Relaxed structures: HfO2

One point defect at a time was put into HfO2: O vacancy; Hf vacancy; H interstitial. The perfect cell has 24 atoms. Its lattice was held, and the atoms relaxed.

A neutral O vacancy in HfO2 (P42/mnm), 24-atom cell, relaxed in LDA (VASP):
{"group": "Imm2", "cell": {"a": 6.755, "b": 12.721, "c": 6.755}, "sites": [["Hf", "2a", 0, 0, 0.0031], ["Hf", "2b", 0, 0.5, 0.9939], ["Hf", "4d", 0, 0.1246, 0.5008], ["Hf", "4d", 0, 0.2502, 0.9996], ["Hf", "4d", 0, 0.3746, 0.5003], ["O", "2a", 0, 0, 0.3062], ["O", "2a", 0, 0, 0.6967], ["O", "2b", 0, 0.5, 0.31], ["O", "4d", 0, 0.2492, 0.6953], ["O", "4d", 0, 0.2496, 0.3051], ["O", "8e", 0.1943, 0.3762, 0.9983], ["O", "8e", 0.1959, 0.1257, 0.9999]]}

A neutral Hf vacancy in HfO2 (P42/mnm), 24-atom cell, spin-polarized, relaxed in LDA (VASP):
{"group": "Immm", "cell": {"a": 6.755, "b": 6.755, "c": 12.721}, "sites": [["Hf", "2b", 0, 0.5, 0.5], ["Hf", "4i", 0, 0, 0.1214], ["Hf", "4i", 0, 0, 0.37], ["Hf", "4j", 0, 0.5, 0.2448], ["O", "4e", 0.1969, 0, 0], ["O", "4f", 0.1763, 0, 0.5], ["O", "8l", 0, 0.2943, 0.1366], ["O", "8l", 0, 0.3034, 0.3763], ["O", "8m", 0.1963, 0, 0.247]]}

A neutral H interstitial in HfO2 (P42/mnm), 24-atom cell, relaxed in LDA (VASP):
25
Lattice="-4.7766 4.7766 0 -4.7766 -4.7766 0 4.7766 0 6.3605" pbc="T T T"
Hf -2.425 -2.286 0.013
O -3.779 -0.744 0.026
O -5.81 0.954 0.004
O -0.975 0.952 0.02
O -3.546 -3.077 1.59
H -5.069 -2.178 1.59
O -5.898 -1.577 1.59
O -1.385 -1.46 1.59
Hf 0.027 -0.005 1.59
Hf -4.718 0.265 1.59
O -3.346 1.696 1.59
Hf -2.425 -2.286 3.167
O 1.062 -0.782 3.185
O -3.779 -0.744 3.154
O -5.81 0.954 3.176
O -0.975 0.952 3.16
Hf -2.372 2.442 3.26
O -1.383 -1.431 4.741
Hf -4.782 0.077 4.771
Hf -0.006 0.077 4.77
O -3.394 1.6 4.773
O 1.383 1.6 4.767
O -1.383 3.346 4.8
Hf -2.372 -2.335 6.281
O -3.714 -0.782 6.356
